Relaxed structures: SnS2

In a sheet of SnS2, a fraction x of the S atoms was replaced by Se. Every composition used one cell of 12 atoms with 8 of these sites, and the atoms and the in-plane lattice relaxed.

A sheet of Sn4SeS7, relaxed in LDA:
12
Lattice="7.2726 0 0 -3.6363 6.2983 0 0 0 15.9921" pbc="T T F"
S 1.816 1.051 6.522
S 5.457 1.051 6.522
S 0 4.196 6.522
S 3.636 4.199 6.516
Sn 3.636 0 7.984
Sn 1.826 3.153 7.983
Sn 5.447 3.153 7.983
Sn 3.636 6.29 7.983
S 3.636 2.102 9.443
S -1.82 5.247 9.443
S 1.82 5.247 9.443
Se 0 2.099 9.608

A sheet of SnSeS, relaxed in LDA:
12
Lattice="7.3809 0.0065 0 -3.6848 6.3953 0 0 0 16.0524" pbc="T T F"
Se 5.532 1.074 6.417
Se -0.001 4.268 6.417
S 1.853 1.064 6.589
S 3.701 4.265 6.589
Sn 0 0 8.026
Sn 3.69 0.003 8.026
Sn -1.842 3.198 8.026
Sn 1.848 3.201 8.026
S -0.005 2.137 9.463
S 1.843 5.338 9.463
Se 3.697 2.134 9.635
Se -1.836 5.328 9.635

A sheet of Sn2Se3S, relaxed in LDA:
12
Lattice="7.4619 0 0 -3.731 6.4622 0 0 0 16.0926" pbc="T T F"
Se 5.596 1.084 6.453
Se -0.006 4.305 6.453
Se 3.737 4.305 6.453
S 1.865 1.077 6.625
Sn 0 0 8.046
Sn 3.731 0 8.046
Sn -1.865 3.231 8.046
Sn 1.865 3.231 8.046
S 1.865 5.385 9.468
Se -0.006 2.158 9.64
Se 3.737 2.158 9.64
Se -1.865 5.378 9.64

A sheet of SnSe2, relaxed in LDA:
12
Lattice="7.5403 0 0 -3.7701 6.5301 0 0 0 16.1328" pbc="T T F"
Se 1.885 1.088 6.488
Se 5.655 1.088 6.488
Se 0 4.353 6.488
Se 3.77 4.353 6.488
Sn 0 0 8.066
Sn 3.77 0 8.066
Sn -1.885 3.265 8.066
Sn 1.885 3.265 8.066
Se 0 2.177 9.645
Se 3.77 2.177 9.645
Se -1.885 5.442 9.645
Se 1.885 5.442 9.645
